Ag2AlSn (P4/mmm)

Ag2AlSn was modelled from Ag2GaSn (P4/mmm) by replacing Ga by Al.

Our DFT code relaxed the cell in r2SCAN, with our DFT code's soft PAW datasets, plane waves to 500 eV, Gaussian smearing of 0.1 eV. A copy was also relaxed with PBEsol (our DFT code).

Computing times, on virtual CPUs of a shared Intel Xeon server
Method | k-points | One run
r2SCAN (our DFT code) | 8×8×9 | 48 s on 1 CPU
PBEsol (our DFT code) | 8×8×9 | 30 s on 1 CPU
r2SCAN+SOC (our DFT code) | 8×8×9 | 83 s on 1 CPU
SCAN+rVV10 (VASP) | 8×8×9 | not given
HSE06 (our DFT code) | 7×7×7 | 57 s on 2 CPUs
HISS (our DFT code) | 7×7×7 | 60 s on 2 CPUs
One run is the wall time to compute the 4-atom cell from scratch, at fixed geometry with those k-points, plus any analysis of its bands, orbitals and charges, which differs between methods.

The plasma energy is the unscreened one, from the bands' slopes on the Fermi surface, which was sampled on a fine grid of its own, and not on the k-mesh. It is not the plasmon's energy, which is shifted by transitions between bands. Among metals that have been measured, Drude fits to optical data mostly come within 10% of such values for simple and noble metals. They are up to about 40% lower for transition metals and their compounds, and lower still for strongly correlated ones. The mean over directions is a root mean square. The product ρλ of resistivity and mean free path follows from the Fermi surface alone, which was sampled on a fine grid of its own, and not on the k-mesh. It assumes one mean free path λ for all electrons, and gives neither ρ nor λ by itself. The smaller it is, the less resistivity a thin film's or wire's surfaces add. As a guide to real films it is rough: among metals that have been measured, fits to resistivity against thickness match it for some, and are larger for most, at times tenfold. The mean over directions is a harmonic one.

The crystal is tetragonal (P4/mmm). Its primitive cell in fractional coordinates:
a, b, c = 4.179, 4.179, 4.36 Å; α, β, γ = 90°, 90°, 90°
Al 0 0 0
Ag 0 0.5 0.5
Ag 0.5 0 0.5
Sn 0.5 0.5 0

Property | Method and value
Formation energy (eV/atom) | r2SCAN gives 0.136, PBEsol gives 0.040
Volume per atom (Å³) | r2SCAN gives 19.03, PBEsol gives 18.56
Drude plasma energy (mean over directions), in eV | r2SCAN gives 8.53, PBEsol gives 8.44
Resistivity times mean free path, ρλ (mean over directions), in 10⁻¹⁶ Ω m² | r2SCAN gives 9.26, PBEsol gives 8.92

It has no band gap in r2SCAN. It has none in HSE06 or HISS either.

At 0 K, PBEsol finds an imaginary vibration in a supercell of 108 atoms, which may only come from too few k-points. In r2SCAN it is unstable against its elements.